Relaxed structures: PtPdNi2

Films of PtPdNi2 with (110) faces were cut to different thicknesses. Each has the bulk's composition, and bare surfaces. Indices refer to the conventional cell of the ordered crystal (Pmmm). On the tetragonal axes of the simpler crystal in which Pd and Pt aren't told apart, (110) is of the type {101}. The in-plane lattice was held at the bulk's, and all atoms relaxed.

The (110) surface of PtPdNi2 (Pmmm), 4.3 Å film, spin-polarized, relaxed in PBE:
8
Lattice="5.4232 0 0 0 4.5284 0 0 0 15.1729" pbc="T T F"
Pd 0 0.639 6.445
Pt 2.712 0.64 6.483
Ni 1.395 2.872 6.592
Ni 4.028 2.872 6.592
Ni 1.395 1.302 8.581
Ni 4.028 1.302 8.581
Pd 0 3.535 8.728
Pt 2.712 3.534 8.689

The (110) surface of PtPdNi2 (Pmmm), 6.5 Å film, spin-polarized, relaxed in PBE:
12
Lattice="5.4232 0 0 0 4.5284 0 0 0 17.3457" pbc="T T F"
Pd 0 0.705 6.472
Pt 2.712 0.673 6.549
Ni 1.412 2.912 6.551
Ni 4.011 2.912 6.551
Ni 1.333 1.273 8.673
Ni 4.091 1.273 8.673
Pd 0 3.537 8.673
Pt 2.712 3.537 8.673
Pt 2.712 1.873 10.797
Ni 1.412 4.163 10.795
Ni 4.011 4.163 10.795
Pd 0 1.841 10.874

The (110) surface of PtPdNi2 (Pmmm), 8.7 Å film, spin-polarized, relaxed in PBE:
16
Lattice="5.4232 0 0 0 4.5284 0 0 0 19.5186" pbc="T T F"
Pd 0 0.65 6.451
Pt 2.712 0.608 6.528
Ni 1.419 2.857 6.581
Ni 4.004 2.857 6.581
Ni 1.352 1.27 8.659
Ni 4.071 1.27 8.659
Pt 2.712 3.542 8.716
Pd 0 3.55 8.682
Pd 0 1.897 10.837
Pt 2.712 1.905 10.803
Ni 1.352 4.176 10.859
Ni 4.071 4.176 10.859
Ni 1.419 2.59 12.938
Ni 4.004 2.59 12.938
Pt 2.712 0.31 12.99
Pd 0 0.269 13.067
